Relaxed structures: RbAg3S2

In RbAg3S2, every Ag atom was replaced by Li or Au. Each began in the structure of RbAg3S2, and the atoms and the lattice relaxed within its symmetry.

RbAg3S2 (C2/m), relaxed in r2SCAN (VASP):
{"group": "C2/m", "cell": {"a": 16.06, "b": 4.298, "c": 8.863, "beta": 114.38}, "sites": [["Ag", "4i", 0.0608, 0, 0.4054], ["Ag", "4i", 0.0974, 0.5, 0.6508], ["Ag", "4i", 0.189, 0.5, 0.4116], ["Rb", "4i", 0.133, 0, 0.041], ["S", "4i", 0.0195, 0.5, 0.2272], ["S", "4i", 0.1964, 0, 0.7042]]}

RbAg3S2 (C2/m), relaxed in SCAN (VASP):
{"group": "C2/m", "cell": {"a": 15.97, "b": 4.275, "c": 8.825, "beta": 114.34}, "sites": [["Ag", "4i", 0.0613, 0, 0.4072], ["Ag", "4i", 0.0966, 0.5, 0.6492], ["Ag", "4i", 0.1881, 0.5, 0.4097], ["Rb", "4i", 0.1332, 0, 0.0413], ["S", "4i", 0.0189, 0.5, 0.2256], ["S", "4i", 0.1965, 0, 0.7051]]}

RbAg3S2 (C2/m), relaxed in AM05 (SIESTA):
{"group": "C2/m", "cell": {"a": 15.889, "b": 4.284, "c": 8.805, "beta": 114.42}, "sites": [["Ag", "4i", 0.0565, 0, 0.3984], ["Ag", "4i", 0.0943, 0.5, 0.6462], ["Ag", "4i", 0.1883, 0.5, 0.4189], ["Rb", "4i", 0.1358, 0, 0.0465], ["S", "4i", 0.0181, 0.5, 0.2203], ["S", "4i", 0.1947, 0, 0.697]]}

RbLi3S2 (C2/m), relaxed in PBEsol (VASP):
{"group": "C2/m", "cell": {"a": 15.818, "b": 4.122, "c": 8.146, "beta": 114.75}, "sites": [["Li", "4i", 0.0588, 0, 0.3914], ["Li", "4i", 0.0996, 0.5, 0.6415], ["Li", "4i", 0.1879, 0.5, 0.4558], ["Rb", "4i", 0.1313, 0, 0.0461], ["S", "4i", 0.0224, 0.5, 0.2653], ["S", "4i", 0.1955, 0, 0.6591]]}

RbLi3S2 (C2/m), relaxed in AM05 (SIESTA):
{"group": "C2/m", "cell": {"a": 16.055, "b": 4.179, "c": 8.273, "beta": 115.49}, "sites": [["Li", "4i", 0.0573, 0, 0.39], ["Li", "4i", 0.0985, 0.5, 0.6375], ["Li", "4i", 0.1878, 0.5, 0.4547], ["Rb", "4i", 0.1322, 0, 0.0476], ["S", "4i", 0.0209, 0.5, 0.2663], ["S", "4i", 0.1957, 0, 0.6574]]}

RbAu3S2 (C2/m), unstable to distortion according to a learned potential, relaxed in r2SCAN (VASP):
{"group": "C2/m", "cell": {"a": 19.952, "b": 4.425, "c": 8.347, "beta": 113.94}, "sites": [["Au", "4i", 0.0515, 0, 0.6899], ["Au", "4i", 0.1433, 0.5, 0.005], ["Au", "4i", 0.2218, 0.5, 0.7676], ["Rb", "4i", 0.1219, 0, 0.3292], ["S", "4i", 0.0364, 0.5, 0.7542], ["S", "4i", 0.2479, 0.5, 0.2641]]}

RbAu3S2 (C2/m), unstable to distortion according to a learned potential, relaxed in PBEsol (VASP):
{"group": "C2/m", "cell": {"a": 19.413, "b": 4.384, "c": 8.439, "beta": 115.73}, "sites": [["Au", "4i", 0.0529, 0, 0.4185], ["Au", "4i", 0.1445, 0.5, 0.2843], ["Au", "4i", 0.2149, 0.5, 0.6678], ["Rb", "4i", 0.1217, 0, 0.927], ["S", "4i", 0.0341, 0.5, 0.3197], ["S", "4i", 0.2476, 0, 0.7642]]}

RbAu3S2 (C2/m), unstable to distortion according to a learned potential, relaxed in SCAN (VASP):
{"group": "C2/m", "cell": {"a": 20.145, "b": 4.38, "c": 8.211, "beta": 113.69}, "sites": [["Au", "4i", 0.05, 0, 0.6887], ["Au", "4i", 0.1445, 0.5, 0.0051], ["Au", "4i", 0.2223, 0.5, 0.7679], ["Rb", "4i", 0.1216, 0, 0.3291], ["S", "4i", 0.0385, 0.5, 0.7584], ["S", "4i", 0.2478, 0.5, 0.2624]]}
